Computed properties of In2GaAl3Sb2As4 (Cm)

This crystal was built from In2GaAl3Sb6 (Cm; itself made from InAlSb2 by substitution) by replacing 66.7% of the Sb by As in an ordered pattern.

Structure relaxed by r2SCAN in the program VASP. Also run on that structure: the hybrid HSE06@PBE (GPAW). Relaxed separately: PBEsol (VASP).

Computing times, on virtual CPUs of a shared Intel Xeon server
Method | k-points | One run
r2SCAN (VASP) | 6×6×2 | not given
r2SCAN (GPAW) | 6×6×2 | 17 min on 8 CPUs
PBEsol (VASP) | 6×6×2 | not given
mBJ (VASP) | 6×6×2 | not given
HSE06@PBE (GPAW) | 4×4×1 | 3 min on 4 CPUs
One run is the wall time to compute the 12-atom cell from scratch, at fixed geometry with those k-points, plus any analysis of its bands, orbitals and charges, which differs between methods.

Monoclinic, Cm (No. 8), with a = 13.980 Å, b = 4.230 Å, c = 11.973 Å, β = 115.3°
Al 2a (0.6675, 0, 0.3467), 2a (0.3424, 0, 0.6696), 2a (0.9924, 0, 0.9850)
Ga 2a (0.6661, 0, 0.8435)
In 2a (0.3394, 0, 0.1592), 2a (0.9924, 0, 0.4956)
As 2a (0.8351, 0, 0.0278), 2a (0.5037, 0, 0.3732), 2a (0.8271, 0, 0.5485), 2a (0.5007, 0, 0.8736)
Sb 2a (0.1599, 0, 0.2085), 2a (0.1732, 0, 0.7188)

Property | r2SCAN | HSE06@PBE | PBEsol
Band gap (eV) | 0.98 | 1.17 | 0.49
Formation energy (eV/atom) | −0.401 | n/a | −0.232
Volume per atom (Å³) | 26.67 | n/a | 26.52
Harmonic-mean electron mass (m_e) | 0.072 | n/a | 0.043
Harmonic-mean hole mass (m_e) | 0.15 | n/a | 0.09

In r2SCAN the gap is direct; the valence edge is mainly As p and Sb p.

At 0 K, the machine-learned potential PET-OMat-S finds no imaginary vibration in a supercell of 48 atoms. Its r2SCAN energy of mixing from In2GaAl3Sb6 and In2GaAl3As6 in the Cm structure is +13 meV/atom.